Relaxed structures: InGaN2

In InGaN2, one N atom in 18 (site 3 of 6) was replaced by C, O or S. All runs used one cell of 36 atoms, in which the atoms and the lattice relaxed.

InGaN2 (P3m1), relaxed in PBEsol (VASP):
{"group": "P3m1", "cell": {"a": 3.354, "c": 16.501}, "sites": [["Ga", "1a", 0, 0, 0.8228], ["Ga", "1b", "1/3", "2/3", 0.3361], ["Ga", "1b", "1/3", "2/3", 0.6694], ["In", "1a", 0, 0, 0.1702], ["In", "1a", 0, 0, 0.5033], ["In", "1b", "1/3", "2/3", 0.9901], ["N", "1a", 0, 0, 0.0404], ["N", "1a", 0, 0, 0.3717], ["N", "1a", 0, 0, 0.705], ["N", "1b", "1/3", "2/3", 0.2196], ["N", "1b", "1/3", "2/3", 0.5529], ["N", "1b", "1/3", "2/3", 0.8585]]}

InGaN2 (P3m1), relaxed in r2SCAN (VASP):
{"group": "P3m1", "cell": {"a": 3.364, "c": 16.533}, "sites": [["Ga", "1a", 0, 0, 0.1773], ["Ga", "1b", "1/3", "2/3", 0.3306], ["Ga", "1b", "1/3", "2/3", 0.664], ["In", "1a", 0, 0, 0.4964], ["In", "1a", 0, 0, 0.8297], ["In", "1b", "1/3", "2/3", 0.0098], ["N", "1a", 0, 0, 0.2951], ["N", "1a", 0, 0, 0.6283], ["N", "1a", 0, 0, 0.9597], ["N", "1b", "1/3", "2/3", 0.1416], ["N", "1b", "1/3", "2/3", 0.4472], ["N", "1b", "1/3", "2/3", 0.7805]]}

C substituting for N (site 3 of 6) in InGaN2 (P3m1), 1 in 18, relaxed in PBEsol (VASP):
{"group": "P31m", "cell": {"a": 5.809, "c": 16.573}, "sites": [["C", "1a", 0, 0, 0.6279], ["Ga", "1a", 0, 0, 0.1773], ["Ga", "2b", "1/3", "2/3", 0.1767], ["Ga", "3c", 0, 0.6659, 0.3299], ["Ga", "3c", 0, 0.6681, 0.664], ["In", "1a", 0, 0, 0.4979], ["In", "1a", 0, 0, 0.8284], ["In", "2b", "1/3", "2/3", 0.4976], ["In", "2b", "1/3", "2/3", 0.8317], ["In", "3c", 0, 0.6682, 0.0102], ["N", "1a", 0, 0, 0.2945], ["N", "1a", 0, 0, 0.9583], ["N", "2b", "1/3", "2/3", 0.2938], ["N", "2b", "1/3", "2/3", 0.6287], ["N", "2b", "1/3", "2/3", 0.9607], ["N", "3c", 0, 0.663, 0.7814], ["N", "3c", 0, 0.6652, 0.4457], ["N", "3c", 0, 0.6672, 0.1411]]}

C substituting for N (site 3 of 6) in InGaN2 (P3m1), 1 in 18, relaxed in r2SCAN (VASP):
{"group": "P31m", "cell": {"a": 5.829, "c": 16.604}, "sites": [["C", "1a", 0, 0, 0.628], ["Ga", "1a", 0, 0, 0.1774], ["Ga", "2b", "1/3", "2/3", 0.1768], ["Ga", "3c", 0, 0.666, 0.3299], ["Ga", "3c", 0, 0.6676, 0.6643], ["In", "1a", 0, 0, 0.4975], ["In", "1a", 0, 0, 0.8281], ["In", "2b", "1/3", "2/3", 0.4972], ["In", "2b", "1/3", "2/3", 0.8316], ["In", "3c", 0, 0.6682, 0.0101], ["N", "1a", 0, 0, 0.2945], ["N", "1a", 0, 0, 0.9584], ["N", "2b", "1/3", "2/3", 0.2939], ["N", "2b", "1/3", "2/3", 0.6287], ["N", "2b", "1/3", "2/3", 0.9608], ["N", "3c", 0, 0.6629, 0.7817], ["N", "3c", 0, 0.6652, 0.4457], ["N", "3c", 0, 0.6672, 0.1411]]}

O substituting for N (site 3 of 6) in InGaN2 (P3m1), 1 in 18, relaxed in PBEsol (VASP):
{"group": "P31m", "cell": {"a": 5.827, "c": 16.551}, "sites": [["Ga", "1a", 0, 0, 0.1771], ["Ga", "2b", "1/3", "2/3", 0.1769], ["Ga", "3c", 0, 0.6519, 0.6654], ["Ga", "3c", 0, 0.6664, 0.3293], ["In", "1a", 0, 0, 0.4926], ["In", "1a", 0, 0, 0.8308], ["In", "2b", "1/3", "2/3", 0.4952], ["In", "2b", "1/3", "2/3", 0.8317], ["In", "3c", 0, 0.6671, 0.0106], ["N", "1a", 0, 0, 0.2954], ["N", "1a", 0, 0, 0.9597], ["N", "2b", "1/3", "2/3", 0.2952], ["N", "2b", "1/3", "2/3", 0.6271], ["N", "2b", "1/3", "2/3", 0.9604], ["N", "3c", 0, 0.6659, 0.4468], ["N", "3c", 0, 0.6668, 0.1423], ["N", "3c", 0, 0.667, 0.7801], ["O", "1a", 0, 0, 0.6283]]}

O substituting for N (site 3 of 6) in InGaN2 (P3m1), 1 in 18, relaxed in r2SCAN (VASP):
{"group": "P31m", "cell": {"a": 5.844, "c": 16.589}, "sites": [["Ga", "1a", 0, 0, 0.1772], ["Ga", "2b", "1/3", "2/3", 0.177], ["Ga", "3c", 0, 0.652, 0.6654], ["Ga", "3c", 0, 0.6664, 0.3294], ["In", "1a", 0, 0, 0.4924], ["In", "1a", 0, 0, 0.8307], ["In", "2b", "1/3", "2/3", 0.495], ["In", "2b", "1/3", "2/3", 0.8315], ["In", "3c", 0, 0.667, 0.0105], ["N", "1a", 0, 0, 0.2955], ["N", "1a", 0, 0, 0.9598], ["N", "2b", "1/3", "2/3", 0.2953], ["N", "2b", "1/3", "2/3", 0.6271], ["N", "2b", "1/3", "2/3", 0.9604], ["N", "3c", 0, 0.666, 0.4469], ["N", "3c", 0, 0.6668, 0.1423], ["N", "3c", 0, 0.6671, 0.78], ["O", "1a", 0, 0, 0.6283]]}

S substituting for N (site 3 of 6) in InGaN2 (P3m1), 1 in 18, relaxed in PBEsol (VASP):
{"group": "P31m", "cell": {"a": 5.876, "c": 16.707}, "sites": [["Ga", "1a", 0, 0, 0.1779], ["Ga", "2b", "1/3", "2/3", 0.1748], ["Ga", "3c", 0, 0.6174, 0.6714], ["Ga", "3c", 0, 0.6583, 0.3258], ["In", "1a", 0, 0, 0.4708], ["In", "1a", 0, 0, 0.8293], ["In", "2b", "1/3", "2/3", 0.4949], ["In", "2b", "1/3", "2/3", 0.8382], ["In", "3c", 0, 0.6711, 0.0119], ["N", "1a", 0, 0, 0.2967], ["N", "1a", 0, 0, 0.9583], ["N", "2b", "1/3", "2/3", 0.2921], ["N", "2b", "1/3", "2/3", 0.6283], ["N", "2b", "1/3", "2/3", 0.965], ["N", "3c", 0, 0.6547, 0.4429], ["N", "3c", 0, 0.659, 0.7842], ["N", "3c", 0, 0.6686, 0.1428], ["S", "1a", 0, 0, 0.6231]]}

S substituting for N (site 3 of 6) in InGaN2 (P3m1), 1 in 18, relaxed in r2SCAN (VASP):
{"group": "P31m", "cell": {"a": 5.895, "c": 16.746}, "sites": [["Ga", "1a", 0, 0, 0.1784], ["Ga", "2b", "1/3", "2/3", 0.175], ["Ga", "3c", 0, 0.6177, 0.6714], ["Ga", "3c", 0, 0.658, 0.3259], ["In", "1a", 0, 0, 0.47], ["In", "1a", 0, 0, 0.8293], ["In", "2b", "1/3", "2/3", 0.4948], ["In", "2b", "1/3", "2/3", 0.8379], ["In", "3c", 0, 0.671, 0.0118], ["N", "1a", 0, 0, 0.297], ["N", "1a", 0, 0, 0.9585], ["N", "2b", "1/3", "2/3", 0.2922], ["N", "2b", "1/3", "2/3", 0.6284], ["N", "2b", "1/3", "2/3", 0.965], ["N", "3c", 0, 0.6547, 0.443], ["N", "3c", 0, 0.6591, 0.7841], ["N", "3c", 0, 0.6686, 0.1429], ["S", "1a", 0, 0, 0.6228]]}
